Relaxed structures from a DFT study of Cu on Mg's site in MgO (Fm-3m)

They can include metastable forms, forms that only their symmetry keeps from distorting, and reference structures, such as a clean host or a free molecule. Many lattices were held, and may come from another functional.

A supercell with the defect (1 Cu, 31 Mg and 32 O atoms, charge -1), relaxed in r2SCAN:
64
Lattice="0 8.3859 0 -8.3859 0 0 0 0 8.3859" pbc="T T T"
O -6.177 -0.001 0
Mg -4.193 -0.001 0
O -2.208 0 0
Cu -0.001 0 0.001
Mg -6.31 2.074 0
O -4.192 2.113 0
Mg -2.074 2.074 0
O 0.001 2.208 0
O -6.272 4.192 0
Mg -4.192 4.192 0
O -2.113 4.192 0
Mg 0.001 4.193 0
O 0.001 6.177 0
Mg -6.311 6.311 0
O -4.192 6.272 0
Mg -2.074 6.311 0
Mg -6.31 -0.001 2.075
O -4.192 -0.001 2.114
Mg -2.074 -0.001 2.075
O -6.289 2.096 2.096
Mg -4.192 2.089 2.09
O -2.096 2.096 2.096
Mg 0 2.074 2.075
Mg -6.296 4.192 2.09
O -4.192 4.192 2.103
Mg -2.089 4.192 2.09
O 0 4.192 2.114
O -6.289 6.289 2.097
Mg -4.192 6.295 2.09
O -2.096 6.289 2.097
Mg 0.001 6.311 2.075
O 0 -0.001 2.209
O -6.272 0 4.193
Mg -4.192 -0.001 4.193
O -2.113 -0.001 4.193
Mg 0.001 -0.001 4.193
Mg -6.296 2.089 4.193
O -4.192 2.102 4.193
Mg -2.089 2.089 4.193
O 0.001 2.113 4.193
O -6.282 4.192 4.193
Mg -4.192 4.192 4.193
O -2.102 4.192 4.193
Mg 0.001 4.192 4.193
Mg -6.296 6.296 4.193
O -4.192 6.282 4.193
Mg -2.089 6.296 4.193
O 0.001 6.272 4.193
O 0 -0.001 6.178
Mg -6.31 0 6.311
O -4.193 -0.001 6.272
Mg -2.074 0 6.311
O -6.289 2.096 6.289
Mg -4.192 2.089 6.296
O -2.096 2.096 6.289
Mg 0 2.074 6.311
Mg -6.296 4.193 6.296
O -4.192 4.192 6.283
Mg -2.089 4.193 6.296
O 0 4.192 6.272
O -6.289 6.289 6.289
Mg -4.192 6.296 6.296
O -2.096 6.289 6.289
Mg 0.001 6.311 6.311

A supercell with the defect (1 Cu, 107 Mg and 108 O atoms, charge -1), relaxed in r2SCAN:
216
Lattice="0 12.5789 0 -12.5789 0 0 0 0 12.5789" pbc="T T T"
Cu -12.577 0.001 0
O -10.359 0 0
Mg -8.361 0 0
O -6.289 0 0
Mg -4.217 0 0
O -2.219 0 0
Mg -10.508 2.07 0
O -8.372 2.109 0
Mg -6.289 2.104 0
O -4.207 2.109 0
Mg -2.07 2.07 0
O 0 2.219 0
O -10.47 4.207 0
Mg -8.389 4.19 0
O -6.289 4.199 0
Mg -4.19 4.19 0
O -2.109 4.207 0
Mg 0 4.217 0
Mg -10.475 6.289 0
O -8.379 6.289 0
Mg -6.289 6.289 0
O -4.199 6.289 0
Mg -2.104 6.289 0
O 0 6.289 0
O -10.47 8.372 0
Mg -8.389 8.389 0
O -6.289 8.379 0
Mg -4.19 8.389 0
O -2.109 8.372 0
Mg 0 8.361 0
O 0 10.359 0
Mg -10.508 10.508 0
O -8.372 10.47 0
Mg -6.289 10.475 0
O -4.207 10.47 0
Mg -2.07 10.508 0
Mg -10.508 0 2.071
O -8.372 0 2.109
Mg -6.289 0 2.104
O -4.207 0 2.109
Mg -2.07 0 2.071
O -10.481 2.098 2.098
Mg -8.39 2.091 2.092
O -6.289 2.099 2.1
Mg -4.189 2.091 2.092
O -2.098 2.098 2.098
Mg 0 2.07 2.07
Mg -10.487 4.189 2.091
O -8.384 4.194 2.1
Mg -6.289 4.192 2.096
O -4.194 4.194 2.1
Mg -2.091 4.189 2.091
O 0 4.207 2.109
O -10.479 6.289 2.099
Mg -8.387 6.289 2.096
O -6.289 6.289 2.099
Mg -4.192 6.289 2.096
O -2.099 6.289 2.099
Mg 0 6.289 2.104
Mg -10.487 8.39 2.092
O -8.384 8.384 2.1
Mg -6.289 8.387 2.096
O -4.194 8.384 2.1
Mg -2.091 8.39 2.092
O 0 8.372 2.109
O -10.481 10.481 2.098
Mg -8.39 10.487 2.092
O -6.289 10.479 2.099
Mg -4.189 10.487 2.092
O -2.098 10.481 2.098
Mg 0 10.508 2.07
O 0 0 2.219
O -10.47 0 4.207
Mg -8.389 0 4.19
O -6.289 0 4.199
Mg -4.19 0 4.19
O -2.109 0 4.207
Mg 0 0 4.217
Mg -10.487 2.091 4.189
O -8.384 2.099 4.194
Mg -6.289 2.096 4.192
O -4.194 2.099 4.194
Mg -2.091 2.091 4.189
O 0 2.109 4.207
O -10.479 4.194 4.194
Mg -8.388 4.191 4.191
O -6.289 4.194 4.195
Mg -4.191 4.191 4.191
O -2.1 4.194 4.194
Mg 0 4.19 4.19
Mg -10.483 6.289 4.192
O -8.384 6.289 4.195
Mg -6.289 6.289 4.193
O -4.194 6.289 4.195
Mg -2.096 6.289 4.192
O 0 6.289 4.199
O -10.479 8.384 4.194
Mg -8.388 8.388 4.191
O -6.289 8.384 4.195
Mg -4.191 8.388 4.191
O -2.1 8.384 4.194
Mg 0 8.389 4.19
Mg -10.487 10.487 4.189
O -8.384 10.479 4.194
Mg -6.289 10.483 4.192
O -4.194 10.479 4.194
Mg -2.091 10.487 4.189
O 0 10.47 4.207
Mg -10.475 0 6.289
O -8.379 0 6.289
Mg -6.289 0 6.289
O -4.199 0 6.289
Mg -2.104 0 6.289
O 0 0 6.289
O -10.479 2.099 6.289
Mg -8.387 2.096 6.289
O -6.289 2.099 6.289
Mg -4.192 2.096 6.289
O -2.099 2.099 6.289
Mg 0 2.104 6.29
Mg -10.483 4.192 6.289
O -8.384 4.194 6.289
Mg -6.289 4.192 6.289
O -4.194 4.194 6.289
Mg -2.096 4.192 6.289
O 0 4.199 6.289
O -10.479 6.289 6.289
Mg -8.386 6.289 6.289
O -6.289 6.289 6.289
Mg -4.192 6.289 6.289
O -2.099 6.289 6.289
Mg 0 6.289 6.289
Mg -10.483 8.387 6.289
O -8.384 8.384 6.289
Mg -6.289 8.386 6.289
O -4.194 8.384 6.289
Mg -2.096 8.387 6.289
O 0 8.379 6.289
O -10.479 10.479 6.289
Mg -8.387 10.483 6.289
O -6.289 10.479 6.289
Mg -4.192 10.483 6.289
O -2.099 10.479 6.289
Mg 0 10.475 6.289
O -10.47 0 8.372
Mg -8.389 0 8.389
O -6.289 0 8.38
Mg -4.19 0 8.389
O -2.109 0 8.372
Mg 0 0 8.362
Mg -10.487 2.091 8.39
O -8.384 2.099 8.384
Mg -6.289 2.096 8.387
O -4.194 2.099 8.384
Mg -2.091 2.091 8.39
O 0 2.109 8.372
O -10.479 4.194 8.384
Mg -8.388 4.191 8.388
O -6.289 4.194 8.384
Mg -4.191 4.191 8.388
O -2.1 4.194 8.384
Mg 0 4.19 8.389
Mg -10.483 6.289 8.387
O -8.384 6.289 8.384
Mg -6.289 6.289 8.386
O -4.194 6.289 8.384
Mg -2.096 6.289 8.387
O 0 6.289 8.38
O -10.479 8.384 8.384
Mg -8.388 8.388 8.388
O -6.289 8.384 8.384
Mg -4.191 8.388 8.388
O -2.1 8.384 8.384
Mg 0 8.389 8.389
Mg -10.487 10.487 8.39
O -8.384 10.479 8.384
Mg -6.289 10.483 8.387
O -4.194 10.479 8.384
Mg -2.091 10.487 8.39
O 0 10.47 8.372
O 0 0 10.359
Mg -10.508 0 10.509
O -8.372 0 10.47
Mg -6.289 0 10.475
O -4.207 0 10.47
Mg -2.07 0 10.509
O -10.481 2.098 10.481
Mg -8.39 2.092 10.487
O -6.289 2.099 10.479
Mg -4.189 2.091 10.487
O -2.098 2.098 10.481
Mg 0 2.07 10.509
Mg -10.487 4.189 10.487
O -8.384 4.194 10.479
Mg -6.289 4.192 10.483
O -4.194 4.194 10.479
Mg -2.091 4.189 10.487
O 0 4.207 10.47
O -10.479 6.289 10.479
Mg -8.387 6.289 10.483
O -6.289 6.289 10.48
Mg -4.192 6.289 10.483
O -2.099 6.289 10.479
Mg 0 6.289 10.475
Mg -10.487 8.39 10.487
O -8.384 8.384 10.479
Mg -6.289 8.387 10.483
O -4.194 8.384 10.479
Mg -2.091 8.39 10.487
O 0 8.372 10.47
O -10.481 10.481 10.481
Mg -8.39 10.487 10.487
O -6.289 10.479 10.479
Mg -4.189 10.487 10.487
O -2.097 10.481 10.481
Mg 0 10.508 10.509

A supercell with the defect (1 Cu, 31 Mg and 32 O atoms, charge -1), relaxed in HSE06 with r2SCAN's correction to the forces for the k-mesh:
64
Lattice="0 8.3936 0 -8.3936 0 0 0 0 8.3936" pbc="T T T"
O -6.182 0 0
Mg -4.197 -0.001 0
O -2.211 -0.001 0
Cu -0.001 0 0.001
Mg -6.316 2.077 0
O -4.196 2.116 0
Mg -2.077 2.077 0
O 0.001 2.211 0
O -6.277 4.196 0
Mg -4.196 4.196 0
O -2.116 4.196 0
Mg 0.001 4.196 0
O 0 6.182 0
Mg -6.316 6.316 0
O -4.196 6.277 0
Mg -2.077 6.316 0
Mg -6.316 -0.001 2.077
O -4.196 -0.001 2.116
Mg -2.077 -0.001 2.077
O -6.295 2.098 2.098
Mg -4.196 2.091 2.092
O -2.098 2.098 2.098
Mg 0.001 2.077 2.077
Mg -6.301 4.196 2.092
O -4.196 4.196 2.105
Mg -2.091 4.196 2.092
O 0.001 4.196 2.116
O -6.295 6.295 2.098
Mg -4.196 6.301 2.092
O -2.098 6.295 2.099
Mg 0.001 6.316 2.077
O 0 -0.001 2.212
O -6.277 -0.001 4.197
Mg -4.196 -0.001 4.197
O -2.116 -0.001 4.197
Mg 0.001 -0.001 4.197
Mg -6.301 2.091 4.197
O -4.196 2.105 4.197
Mg -2.091 2.091 4.197
O 0.001 2.116 4.197
O -6.288 4.196 4.197
Mg -4.196 4.196 4.197
O -2.105 4.196 4.197
Mg 0.001 4.196 4.197
Mg -6.301 6.301 4.197
O -4.196 6.288 4.197
Mg -2.091 6.301 4.197
O 0.001 6.277 4.197
O 0.001 0 6.182
Mg -6.316 -0.001 6.316
O -4.196 0 6.277
Mg -2.077 -0.001 6.316
O -6.295 2.098 6.295
Mg -4.196 2.091 6.302
O -2.098 2.098 6.295
Mg 0.001 2.077 6.316
Mg -6.301 4.196 6.302
O -4.196 4.196 6.288
Mg -2.091 4.196 6.302
O 0.001 4.196 6.277
O -6.295 6.295 6.295
Mg -4.196 6.301 6.302
O -2.098 6.295 6.295
Mg 0.001 6.316 6.316

A supercell with the defect (1 Cu, 31 Mg and 32 O atoms, charge -1), relaxed in PBEsol with r2SCAN's correction to the forces for the k-mesh:
64
Lattice="0 8.4158 0 -8.4158 0 0 0 0 8.4158" pbc="T T T"
O -6.203 0 0
Mg -4.208 0 0
O -2.212 -0.001 0
Cu -0.001 0 0.001
Mg -6.335 2.08 0
O -4.207 2.12 0
Mg -2.08 2.08 0
O 0.001 2.212 0
O -6.295 4.207 0
Mg -4.207 4.207 0
O -2.12 4.207 0
Mg 0.001 4.208 0
O 0 6.203 0
Mg -6.335 6.335 0
O -4.207 6.295 0
Mg -2.08 6.334 0
Mg -6.334 -0.001 2.081
O -4.207 -0.001 2.12
Mg -2.08 -0.001 2.081
O -6.311 2.103 2.104
Mg -4.207 2.097 2.097
O -2.103 2.103 2.104
Mg 0.001 2.08 2.081
Mg -6.318 4.207 2.097
O -4.207 4.207 2.11
Mg -2.097 4.207 2.097
O 0.001 4.207 2.12
O -6.311 6.311 2.104
Mg -4.207 6.318 2.097
O -2.104 6.311 2.104
Mg 0 6.334 2.081
O 0 -0.001 2.213
O -6.295 -0.001 4.208
Mg -4.207 0 4.208
O -2.12 -0.001 4.208
Mg 0 0 4.208
Mg -6.318 2.097 4.208
O -4.207 2.11 4.208
Mg -2.097 2.097 4.208
O 0.001 2.12 4.208
O -6.305 4.207 4.208
Mg -4.207 4.207 4.208
O -2.11 4.207 4.208
Mg 0 4.207 4.208
Mg -6.318 6.318 4.208
O -4.207 6.305 4.208
Mg -2.097 6.318 4.208
O 0.001 6.295 4.208
O 0.001 0 6.204
Mg -6.335 0 6.335
O -4.207 -0.001 6.295
Mg -2.08 -0.001 6.335
O -6.311 2.104 6.312
Mg -4.207 2.097 6.319
O -2.103 2.103 6.312
Mg 0.001 2.08 6.335
Mg -6.318 4.207 6.319
O -4.207 4.207 6.306
Mg -2.097 4.207 6.319
O 0.001 4.207 6.295
O -6.311 6.311 6.312
Mg -4.207 6.318 6.319
O -2.103 6.311 6.312
Mg 0.001 6.335 6.335
